Computed properties of Sr2BiVO6 (I4/m)

The starting structure is that of SrTiO3 (I4/mcm), with Ti replaced by equal parts of Bi and V in one ordered arrangement.

How was it computed?
We optimised the atoms and lattice with plane-wave PBE in Quantum ESPRESSO, keeping the symmetry. We then ran the hybrid HSEsol (VASP) on the result. For comparison we relaxed it with the machine-learned potential MACE-MPA-0+D3(BJ).

Computing times, on virtual CPUs of a shared server
Method | k-points | One run
PBE (Quantum ESPRESSO) | 6×6×6 | 2.4 min on 6 CPUs
TPSS (VASP) | 6×6×6 | not given
HSEsol (VASP) | 3×3×3 | not given
MACE-MPA-0+D3(BJ) | n/a | under 1 s on 1 CPU
One run is the wall time to compute the 10-atom cell from scratch, at fixed geometry with those k-points, plus any analysis of its bands, orbitals and charges, which differs between methods.

A machine-learned potential finds that this structure, once disturbed, distorts and gains at least 124 meV per atom. The HSEsol k-mesh misses a band edge, which was reached by a step of 0.22 eV along the PBE bands. Spin-orbit coupling is left out of the properties listed below, though the crystal holds Bi.

Where are the atoms?
The crystal is tetragonal (I4/m). Its primitive cell in extended XYZ format, in Å:
10
Lattice="-2.8915 2.8915 4.2185 2.8915 -2.8915 4.2185 2.8915 2.8915 -4.2185" pbc="T T T"
O -1.221 1.991 4.219
O 0.9 1.67 0
O 1.991 1.221 4.219
O 4.113 0.9 0
O 0 0 6.527
O 0 0 1.911
V 0 0 0
Sr 0 2.891 2.109
Sr 2.891 0 2.109
Bi 0 0 4.219

Sr has 8 O at 2.60 to 2.90 Å; V has 6 O at 1.90 to 1.91 Å; Bi has 6 O at 2.31 to 2.34 Å.

What does the calculation predict?
Property | Method and value
Band gap (eV) | PBE gives 0.94, HSEsol gives 1.77
Formation energy (eV/atom) | PBE gives −2.249
Volume per atom (Å³) | PBE gives 14.11, MACE-MPA-0+D3(BJ) gives 13.97

In PBE the gap is nearly direct; the valence edge is mainly O p and Bi s; the conduction edge is mainly V d.

What is known of its stability?
At 0 K, MACE-MPA-0+D3(BJ) finds it unstable, with imaginary vibration at the zone centre (down to 82i cm⁻¹).